Crystal record: AuInAsCl (R3m)

This crystal was modelled from CuInAsCl (R3m; itself made from CdTe by substitution) by replacing Cu by Au.

How was it computed?
VASP relaxed the cell in PBEsol, with PBE PAW potentials (Cl, As, In_d, Au), a 520 eV cutoff, Gaussian smearing of 0.02 eV. That geometry also served for the hybrid HSE06 (VASP) and MS2 (GPAW). A copy was also relaxed with the machine-learned potential MACE-MPA-0.

Computing times, on virtual CPUs of a shared server
Method | k-points | One run
PBEsol (VASP) | 7×7×7 | not given
MS2 (GPAW) | 7×7×7 | 6.5 min on 2 CPUs
HSE06 (VASP) | 4×4×4 | not given
MACE-MPA-0 | n/a | under 1 s on 1 CPU
One run is the wall time to compute the 4-atom cell from scratch, at fixed geometry with those k-points, plus any analysis of its bands, orbitals and charges, which differs between methods.

A machine-learned potential finds that this structure, once disturbed, distorts and gains at least 78 meV per atom.

Where are the atoms?
The crystal is trigonal, R3m (No. 160, hexagonal axes), with a = 4.300 Å, c = 20.910 Å. Its sites are Cl 3a (0, 0, 0.1155); Au 3a (0, 0, 0.5138); As 3a (0, 0, 0.6267); In 3a (0, 0, 0.9940). In has 3 As at 2.58 and 1 Cl at 2.54 Å.

What is known of its stability?
At 0 K, MACE-MPA-0 finds it unstable, with imaginary vibration at the zone centre (down to 61i cm⁻¹).

What does the calculation predict?
Property | PBEsol | HSE06 | MACE-MPA-0 | MS2
Band gap (eV) | 0.05 | 0.92 | n/a | 0.34
Formation energy (eV/atom) | −0.139 | n/a | −0.239 | n/a
Volume per atom (Å³) | 27.91 | n/a | 29.81 | n/a

The PBEsol gap is so narrow that the bands may be crossed or inverted.